Relaxed structures: Sc2Zr2BiAs

One point defect at a time was put into Sc2Zr2BiAs: Zr-on-Sc antisite (9-fold site); Bi vacancy. The perfect cell has 30 atoms. Its lattice was held, and the atoms relaxed.

Sc2Zr2BiAs (I4mm), relaxed in r2SCAN+SOC:
{"group": "I4mm", "cell": {"a": 4.09, "c": 15.792}, "sites": [["As", "2a", 0, 0, 0.5311], ["Bi", "2a", 0, 0, 0.8124], ["Sc", "2a", 0, 0, 0.355], ["Sc", "2a", 0, 0, 0.9996], ["Zr", "4b", 0, 0.5, 0.1631]]}

A neutral Zr-on-Sc antisite (9-fold site) in Sc2Zr2BiAs (I4mm), 30-atom cell, relaxed in r2SCAN:
{"group": "I4", "cell": {"a": 9.155, "c": 15.798}, "sites": [["As", "2a", 0, 0, 0.6686], ["As", "8c", 0.0998, 0.3, 0.1686], ["Bi", "2a", 0, 0, 0.3901], ["Bi", "8c", 0.0984, 0.3006, 0.8878], ["Sc", "2a", 0, 0, 0.8452], ["Sc", "8c", 0.0993, 0.2955, 0.3442], ["Sc", "8c", 0.1018, 0.3013, 0.7006], ["Zr", "2a", 0, 0, 0.1999], ["Zr", "4b", 0, 0.5, 0.0372], ["Zr", "8c", 0.0992, 0.7991, 0.5369], ["Zr", "8c", 0.1004, 0.8009, 0.037]]}

A neutral Zr-on-Sc antisite (9-fold site) in Sc2Zr2BiAs (I4mm), 30-atom cell, relaxed in PBEsol:
{"group": "I4", "cell": {"a": 9.038, "c": 15.651}, "sites": [["As", "2a", 0, 0, 0.6682], ["As", "8c", 0.0999, 0.2998, 0.1684], ["Bi", "2a", 0, 0, 0.3899], ["Bi", "8c", 0.0986, 0.3005, 0.8882], ["Sc", "2a", 0, 0, 0.8444], ["Sc", "8c", 0.0995, 0.2964, 0.3437], ["Sc", "8c", 0.1014, 0.3011, 0.701], ["Zr", "2a", 0, 0, 0.2001], ["Zr", "4b", 0, 0.5, 0.0374], ["Zr", "8c", 0.0995, 0.7992, 0.537], ["Zr", "8c", 0.1003, 0.8005, 0.0371]]}

A neutral Zr-on-Sc antisite (9-fold site) in Sc2Zr2BiAs (I4mm), 30-atom cell, relaxed in r2SCAN+SOC:
{"group": "I4", "cell": {"a": 9.146, "c": 15.792}, "sites": [["As", "2a", 0, 0, 0.2687], ["As", "8c", 0.0999, 0.3002, 0.7687], ["Bi", "2a", 0, 0, 0.9901], ["Bi", "8c", 0.0983, 0.3006, 0.4876], ["Sc", "2a", 0, 0, 0.4452], ["Sc", "8c", 0.0992, 0.2952, 0.9441], ["Sc", "8c", 0.1017, 0.3013, 0.3007], ["Zr", "2a", 0, 0, 0.8], ["Zr", "4b", 0, 0.5, 0.1371], ["Zr", "8c", 0.0993, 0.7991, 0.1369], ["Zr", "8c", 0.1004, 0.8009, 0.637]]}

A neutral Bi vacancy in Sc2Zr2BiAs (I4mm), 30-atom cell, relaxed in r2SCAN:
{"group": "I4", "cell": {"a": 9.155, "c": 15.798}, "sites": [["As", "2a", 0, 0, 0.6699], ["As", "8c", 0.0983, 0.3013, 0.1681], ["Bi", "8c", 0.0953, 0.3034, 0.8867], ["Sc", "2a", 0, 0, 0.204], ["Sc", "2a", 0, 0, 0.8465], ["Sc", "8c", 0.0965, 0.2807, 0.3463], ["Sc", "8c", 0.1037, 0.3004, 0.6999], ["Zr", "4b", 0, 0.5, 0.0366], ["Zr", "8c", 0.0944, 0.8003, 0.537], ["Zr", "8c", 0.106, 0.802, 0.0363]]}

A neutral Bi vacancy in Sc2Zr2BiAs (I4mm), 30-atom cell, relaxed in PBEsol:
{"group": "I4", "cell": {"a": 9.038, "c": 15.651}, "sites": [["As", "2a", 0, 0, 0.6686], ["As", "8c", 0.0981, 0.3008, 0.168], ["Bi", "8c", 0.0945, 0.3036, 0.8871], ["Sc", "2a", 0, 0, 0.2039], ["Sc", "2a", 0, 0, 0.8454], ["Sc", "8c", 0.097, 0.2809, 0.3462], ["Sc", "8c", 0.1024, 0.2996, 0.7001], ["Zr", "4b", 0, 0.5, 0.0371], ["Zr", "8c", 0.0945, 0.8002, 0.5366], ["Zr", "8c", 0.1054, 0.8015, 0.0366]]}

A neutral Bi vacancy in Sc2Zr2BiAs (I4mm), 30-atom cell, relaxed in r2SCAN+SOC:
{"group": "I4", "cell": {"a": 9.146, "c": 15.792}, "sites": [["As", "2a", 0, 0, 0.2702], ["As", "8c", 0.0983, 0.3015, 0.7681], ["Bi", "8c", 0.0947, 0.3036, 0.4865], ["Sc", "2a", 0, 0, 0.4469], ["Sc", "2a", 0, 0, 0.8039], ["Sc", "8c", 0.0962, 0.2787, 0.9463], ["Sc", "8c", 0.1041, 0.3005, 0.3], ["Zr", "4b", 0, 0.5, 0.1365], ["Zr", "8c", 0.094, 0.8002, 0.1371], ["Zr", "8c", 0.1063, 0.8021, 0.6362]]}
